ScZr3Cu4 (I4/mmm)

ScZr3Cu4 was modelled from ScZr3Cu4 (P4/mmm) by rearranging the Sc and Zr atoms into a pattern of space group I4/mmm.

Method
Structure relaxed by r2SCAN in the program VASP. Also run on that structure: GAM (VASP). Relaxed separately: PBEsol (VASP) and the machine-learned potential PET-OMat-S.

Computing times, on virtual CPUs of a shared Intel Xeon server
Method | k-points | One run
r2SCAN (VASP) | 6×6×6 | 5.1 min on 16 CPUs
PBEsol (VASP) | 6×6×6 | 2.3 min on 12 CPUs
GAM (VASP) | 6×6×6 | 5.9 min on 4 CPUs
PET-OMat-S | n/a | under 1 s on 1 CPU
One run is the wall time to compute the 16-atom cell from scratch, at fixed geometry with those k-points, plus any analysis of its bands, orbitals and charges, which differs between methods.

GAM is a nonseparable gradient functional of the Minnesota family, made for molecules, including those with transition metals. The density of states is a broadened average over interpolated bands, and can be 20% or more from the value at the Fermi level itself. The k-mesh alone can make changes of about 3% in the density of states, so its trend here is hardly resolved.

Properties
Property | r2SCAN | PBEsol | PET-OMat-S | GAM
Formation energy (eV/atom) | −0.131 | −0.138 | −0.149 | n/a
Volume per atom (Å³) | 17.18 | 16.72 | 17.35 | n/a
Density of states within 0.4 eV of E_F (states/eV per atom) | 1.08 | 1.10 | n/a | 1.18

It has no band gap in r2SCAN.

Stability
At 0 K, PET-OMat-S finds a vibration that is very soft or unstable. In r2SCAN another ordering, of space group P4/mmm, lies 9 meV/atom lower.

Structure
{"space_group": "I4/mmm (No. 139)", "abc_angstrom": [4.596, 4.596, 26.025], "angles": [90, 90, 90], "sites": [["Sc", "4e", 0, 0, 0.125], ["Zr", "4e", 0, 0, 0.3749], ["Cu", "8g", 0, 0.5, 0.0646], ["Cu", "8g", 0, 0.5, 0.1853], ["Zr", "2a", 0, 0, 0], ["Zr", "2b", 0, 0, 0.5], ["Zr", "4e", 0, 0, 0.2499]]}